Crystal record: Hf4AlN2Te (P-6m2)

This crystal was modelled from Hf4AlC2Te (P-6m2) by replacing C by N.

How was it computed?
r2SCAN: meta-GGA DFT (our DFT code), gave the structure
PBEsol: plane-wave DFT (our DFT code), relaxed for itself

Computing times, on virtual CPUs of a shared AMD EPYC server
Method | k-points | One run
r2SCAN (our DFT code) | 12×12×3 | 91 s on 1 CPU
PBEsol (our DFT code) | 12×12×3 | 35 s on 1 CPU
LAK (VASP) | 12×12×3 | not given
TM (VASP) | 12×12×3 | not given
HSE06 (our DFT code) | 10×10×3 | 36 s on 8 CPUs
One run is the wall time to compute the 8-atom cell from scratch, at fixed geometry with those k-points, plus any analysis of its bands, orbitals and charges, which differs between methods.

The resistivity is only the part that phonons cause in a perfect, ordered crystal, by the Boltzmann equation with harmonic phonons and no thermal expansion. In tests, half of 74 compounds measured 1.1 to 2 times r2SCAN's value, or 1.2 to 2.1 times PBEsol's, in part from their defects. A quarter measured more, carbides often several times as much, and a few about a third less than was computed. Spin-orbit coupling is left out, and can matter with Hf: in tests with Ta, W, Re, Ir and Pt, leaving it out put the resistivity 4 to 36% low. The mean over directions is the inverse of the mean conductivity, and is near a polycrystal's value.

What does the calculation predict?
Property | Method and value
Formation energy (eV/atom) | r2SCAN gives −1.071, PBEsol gives −1.100
Volume per atom (Å³) | r2SCAN gives 16.29, PBEsol gives 15.97
Resistivity from phonons at 300 K (mean over directions), in μΩ cm | r2SCAN gives 35.7, PBEsol gives 31.7
Bulk modulus (GPa) | PBEsol gives 160

It has no band gap in r2SCAN, and the states at the Fermi level are mainly Hf d. It has none in HSE06 either.

What is known of its stability?
At 0 K, r2SCAN finds no imaginary vibration in a supercell of 256 atoms.

Where are the atoms?
data_Hf4AlN2Te
_symmetry_space_group_name_H-M 'P-6m2'
_symmetry_Int_Tables_number 187
_cell_length_a 3.315
_cell_length_b 3.315
_cell_length_c 13.693
_cell_angle_alpha 90
_cell_angle_beta 90
_cell_angle_gamma 120
loop_
_atom_site_label
_atom_site_fract_x
_atom_site_fract_y
_atom_site_fract_z
N1 0.3333 0.6667 0.2512
Al1 0.6667 0.3333 0
Te1 0 0 0.5
Hf1 0.6667 0.3333 0.3412
Hf2 0 0 0.1629